Relaxed structures: B5N2P2As

In B5N2P2As, a fraction x of the P atoms was replaced by Sb. Every composition used one cell of 10 atoms with 2 of these sites, and the atoms and the lattice relaxed.

B5N2P2As (Cm), relaxed in r2SCAN (our DFT code):
{"group": "Cm", "cell": {"a": 15.518, "b": 3.007, "c": 4.25, "beta": 105.81}, "sites": [["As", "2a", 0.3996, 0.5, 0.6469], ["B", "2a", 0.0219, 0, 0.9967], ["B", "2a", 0.1005, 0.5, 0.6512], ["B", "2a", 0.1999, 0, 0.1631], ["B", "2a", 0.2953, 0.5, 0.8466], ["B", "2a", 0.3822, 0, 0.3299], ["N", "2a", 0.1081, 0, 0.8672], ["N", "2a", 0.2914, 0, 0.0469], ["P", "2a", 0.0025, 0.5, 0.2513], ["P", "2a", 0.1987, 0.5, 0.4502]]}

B5N2P2As (Cm), relaxed in PBEsol (our DFT code):
{"group": "Cm", "cell": {"a": 15.464, "b": 2.986, "c": 4.24, "beta": 105.83}, "sites": [["As", "2a", 0.3997, 0.5, 0.6482], ["B", "2a", 0.0225, 0, 0.9962], ["B", "2a", 0.1005, 0.5, 0.6544], ["B", "2a", 0.1999, 0, 0.1611], ["B", "2a", 0.2951, 0.5, 0.8492], ["B", "2a", 0.3818, 0, 0.3269], ["N", "2a", 0.1084, 0, 0.8664], ["N", "2a", 0.291, 0, 0.0456], ["P", "2a", 0.0025, 0.5, 0.2524], ["P", "2a", 0.1985, 0.5, 0.4496]]}

B5N2P2As (Cm), relaxed in BEEF-vdW (VASP):
{"group": "Cm", "cell": {"a": 15.58, "b": 3.017, "c": 4.269, "beta": 105.8}, "sites": [["As", "2a", 0.3997, 0.5, 0.647], ["B", "2a", 0.0223, 0, 0.9985], ["B", "2a", 0.1005, 0.5, 0.6508], ["B", "2a", 0.1999, 0, 0.1642], ["B", "2a", 0.2948, 0.5, 0.8459], ["B", "2a", 0.3824, 0, 0.3277], ["N", "2a", 0.1082, 0, 0.8676], ["N", "2a", 0.2912, 0, 0.0466], ["P", "2a", 0.0026, 0.5, 0.2515], ["P", "2a", 0.1985, 0.5, 0.4502]]}

B5N2P2As (Cm), relaxed in r2SCAN+SOC (our DFT code):
{"group": "Cm", "cell": {"a": 15.518, "b": 3.007, "c": 4.25, "beta": 105.81}, "sites": [["As", "2a", 0.3996, 0.5, 0.6468], ["B", "2a", 0.0219, 0, 0.9967], ["B", "2a", 0.1005, 0.5, 0.6511], ["B", "2a", 0.1999, 0, 0.1631], ["B", "2a", 0.2953, 0.5, 0.8466], ["B", "2a", 0.3822, 0, 0.3299], ["N", "2a", 0.1081, 0, 0.8672], ["N", "2a", 0.2914, 0, 0.0469], ["P", "2a", 0.0025, 0.5, 0.2513], ["P", "2a", 0.1987, 0.5, 0.4502]]}

B5N2P2As (Cm), relaxed in HSE06 (our DFT code):
{"group": "Cm", "cell": {"a": 15.457, "b": 2.988, "c": 4.238, "beta": 105.83}, "sites": [["As", "2a", 0.3997, 0.5, 0.6474], ["B", "2a", 0.0223, 0, 0.9962], ["B", "2a", 0.1005, 0.5, 0.6537], ["B", "2a", 0.1999, 0, 0.1616], ["B", "2a", 0.2953, 0.5, 0.8488], ["B", "2a", 0.3818, 0, 0.3283], ["N", "2a", 0.1083, 0, 0.8665], ["N", "2a", 0.2911, 0, 0.0459], ["P", "2a", 0.0025, 0.5, 0.2517], ["P", "2a", 0.1986, 0.5, 0.4499]]}

B5N2P2As (Cm), relaxed in HISS (our DFT code):
{"group": "Cm", "cell": {"a": 15.404, "b": 2.978, "c": 4.221, "beta": 105.83}, "sites": [["As", "2a", 0.3996, 0.5, 0.6472], ["B", "2a", 0.022, 0, 0.9958], ["B", "2a", 0.1005, 0.5, 0.6534], ["B", "2a", 0.1999, 0, 0.1618], ["B", "2a", 0.2954, 0.5, 0.8487], ["B", "2a", 0.382, 0, 0.3293], ["N", "2a", 0.1082, 0, 0.8662], ["N", "2a", 0.2913, 0, 0.046], ["P", "2a", 0.0024, 0.5, 0.2515], ["P", "2a", 0.1986, 0.5, 0.4501]]}

B5N2P2As (Cm), relaxed in rev-vdW-DF2 (CP2K):
{"group": "Cm", "cell": {"a": 15.569, "b": 3.013, "c": 4.264, "beta": 105.79}, "sites": [["As", "2a", 0.3996, 0.5, 0.6468], ["B", "2a", 0.0223, 0, 0.9984], ["B", "2a", 0.1005, 0.5, 0.6513], ["B", "2a", 0.1999, 0, 0.1642], ["B", "2a", 0.2948, 0.5, 0.8463], ["B", "2a", 0.3823, 0, 0.3278], ["N", "2a", 0.1083, 0, 0.8672], ["N", "2a", 0.2911, 0, 0.0462], ["P", "2a", 0.0027, 0.5, 0.2517], ["P", "2a", 0.1986, 0.5, 0.4501]]}

B5N2SbPAs (Cm), unstable to distortion according to a learned potential, relaxed in PBEsol (our DFT code):
{"group": "Cm", "cell": {"a": 16.035, "b": 3.09, "c": 4.37, "beta": 105.57}, "sites": [["As", "2a", 0.3942, 0.5, 0.142], ["B", "2a", 0.0247, 0, 0.1101], ["B", "2a", 0.113, 0.5, 0.5489], ["B", "2a", 0.2003, 0, 0.2322], ["B", "2a", 0.2937, 0.5, 0.7301], ["B", "2a", 0.3692, 0, 0.4035], ["N", "2a", 0.115, 0, 0.3598], ["N", "2a", 0.2867, 0, 0.5242], ["P", "2a", 0.2023, 0.5, 0.9507], ["Sb", "2a", 0.0009, 0.5, 0.7483]]}

B5N2SbPAs (Cm), unstable to distortion according to a learned potential, relaxed in BEEF-vdW (VASP):
{"group": "Cm", "cell": {"a": 16.183, "b": 3.136, "c": 4.408, "beta": 105.53}, "sites": [["As", "2a", 0.3945, 0.5, 0.1444], ["B", "2a", 0.025, 0, 0.1072], ["B", "2a", 0.1128, 0.5, 0.5524], ["B", "2a", 0.2002, 0, 0.2294], ["B", "2a", 0.2937, 0.5, 0.7342], ["B", "2a", 0.3692, 0, 0.4031], ["N", "2a", 0.1149, 0, 0.3577], ["N", "2a", 0.2867, 0, 0.5219], ["P", "2a", 0.2021, 0.5, 0.9492], ["Sb", "2a", 0.0008, 0.5, 0.7504]]}

B5N2SbPAs (Cm), unstable to distortion according to a learned potential, relaxed in r2SCAN+SOC (our DFT code):
{"group": "Cm", "cell": {"a": 16.082, "b": 3.123, "c": 4.387, "beta": 105.57}, "sites": [["As", "2a", 0.3945, 0.5, 0.1448], ["B", "2a", 0.0244, 0, 0.1043], ["B", "2a", 0.1122, 0.5, 0.5519], ["B", "2a", 0.2002, 0, 0.2308], ["B", "2a", 0.2943, 0.5, 0.7354], ["B", "2a", 0.3699, 0, 0.4028], ["N", "2a", 0.1144, 0, 0.3572], ["N", "2a", 0.2871, 0, 0.5226], ["P", "2a", 0.2021, 0.5, 0.949], ["Sb", "2a", 0.0009, 0.5, 0.7513]]}

B5N2SbPAs (Cm), unstable to distortion according to a learned potential, relaxed in HSE06 (our DFT code):
{"group": "Cm", "cell": {"a": 16.014, "b": 3.099, "c": 4.372, "beta": 105.6}, "sites": [["As", "2a", 0.3946, 0.5, 0.1444], ["B", "2a", 0.0244, 0, 0.1052], ["B", "2a", 0.1121, 0.5, 0.5496], ["B", "2a", 0.2002, 0, 0.2321], ["B", "2a", 0.2944, 0.5, 0.7329], ["B", "2a", 0.3697, 0, 0.4033], ["N", "2a", 0.1145, 0, 0.3584], ["N", "2a", 0.287, 0, 0.5239], ["P", "2a", 0.2022, 0.5, 0.9494], ["Sb", "2a", 0.0008, 0.5, 0.7509]]}

B5N2SbPAs (Cm), unstable to distortion according to a learned potential, relaxed in HISS (our DFT code):
{"group": "Cm", "cell": {"a": 15.955, "b": 3.09, "c": 4.356, "beta": 105.62}, "sites": [["As", "2a", 0.3948, 0.5, 0.1458], ["B", "2a", 0.024, 0, 0.102], ["B", "2a", 0.1115, 0.5, 0.5496], ["B", "2a", 0.2002, 0, 0.232], ["B", "2a", 0.2948, 0.5, 0.7345], ["B", "2a", 0.3702, 0, 0.403], ["N", "2a", 0.1143, 0, 0.358], ["N", "2a", 0.2873, 0, 0.5241], ["P", "2a", 0.2021, 0.5, 0.9484], ["Sb", "2a", 0.0009, 0.5, 0.7526]]}

B5N2SbPAs (Cm), unstable to distortion according to a learned potential, relaxed in rev-vdW-DF2 (CP2K):
{"group": "Cm", "cell": {"a": 16.184, "b": 3.137, "c": 4.404, "beta": 105.53}, "sites": [["As", "2a", 0.394, 0.5, 0.1439], ["B", "2a", 0.025, 0, 0.107], ["B", "2a", 0.1131, 0.5, 0.5523], ["B", "2a", 0.2003, 0, 0.2294], ["B", "2a", 0.2935, 0.5, 0.7332], ["B", "2a", 0.3691, 0, 0.4029], ["N", "2a", 0.115, 0, 0.3582], ["N", "2a", 0.2866, 0, 0.5226], ["P", "2a", 0.2023, 0.5, 0.9495], ["Sb", "2a", 0.0012, 0.5, 0.751]]}

B5N2Sb2As (Cm), unstable to distortion according to a learned potential, relaxed in PBEsol (our DFT code):
{"group": "Cm", "cell": {"a": 16.325, "b": 3.2, "c": 4.59, "beta": 106.04}, "sites": [["As", "2a", 0.3974, 0.5, 0.1449], ["B", "2a", 0.0243, 0, 0.0961], ["B", "2a", 0.1014, 0.5, 0.5225], ["B", "2a", 0.1999, 0, 0.2785], ["B", "2a", 0.3051, 0.5, 0.7276], ["B", "2a", 0.3702, 0, 0.394], ["N", "2a", 0.1097, 0, 0.3551], ["N", "2a", 0.2919, 0, 0.5288], ["Sb", "2a", 0.2022, 0.5, 0.9541], ["Sb", "2a", 0.4979, 0, 0.7483]]}

B5N2Sb2As (Cm), unstable to distortion according to a learned potential, relaxed in r2SCAN+SOC (our DFT code):
{"group": "Cm", "cell": {"a": 16.411, "b": 3.239, "c": 4.602, "beta": 105.99}, "sites": [["As", "2a", 0.3976, 0.5, 0.1466], ["B", "2a", 0.024, 0, 0.0919], ["B", "2a", 0.1011, 0.5, 0.5272], ["B", "2a", 0.1999, 0, 0.2738], ["B", "2a", 0.3051, 0.5, 0.7333], ["B", "2a", 0.3709, 0, 0.3945], ["N", "2a", 0.1093, 0, 0.3519], ["N", "2a", 0.2922, 0, 0.5266], ["Sb", "2a", 0.2021, 0.5, 0.9539], ["Sb", "2a", 0.498, 0, 0.7502]]}

B5N2Sb2As (Cm), unstable to distortion according to a learned potential, relaxed in HSE06 (our DFT code):
{"group": "Cm", "cell": {"a": 16.335, "b": 3.208, "c": 4.585, "beta": 106.02}, "sites": [["As", "2a", 0.3976, 0.5, 0.1461], ["B", "2a", 0.024, 0, 0.0921], ["B", "2a", 0.1012, 0.5, 0.5255], ["B", "2a", 0.1999, 0, 0.2752], ["B", "2a", 0.305, 0.5, 0.7305], ["B", "2a", 0.3707, 0, 0.3942], ["N", "2a", 0.1093, 0, 0.3536], ["N", "2a", 0.2922, 0, 0.5285], ["Sb", "2a", 0.2021, 0.5, 0.9544], ["Sb", "2a", 0.4979, 0, 0.7497]]}

B5N2Sb2As (Cm), unstable to distortion according to a learned potential, relaxed in HISS (our DFT code):
{"group": "Cm", "cell": {"a": 16.289, "b": 3.194, "c": 4.563, "beta": 105.99}, "sites": [["As", "2a", 0.3977, 0.5, 0.1465], ["B", "2a", 0.0235, 0, 0.0898], ["B", "2a", 0.1011, 0.5, 0.5264], ["B", "2a", 0.1999, 0, 0.2737], ["B", "2a", 0.305, 0.5, 0.7319], ["B", "2a", 0.3713, 0, 0.3945], ["N", "2a", 0.109, 0, 0.3536], ["N", "2a", 0.2925, 0, 0.529], ["Sb", "2a", 0.202, 0.5, 0.9542], ["Sb", "2a", 0.4981, 0, 0.7504]]}
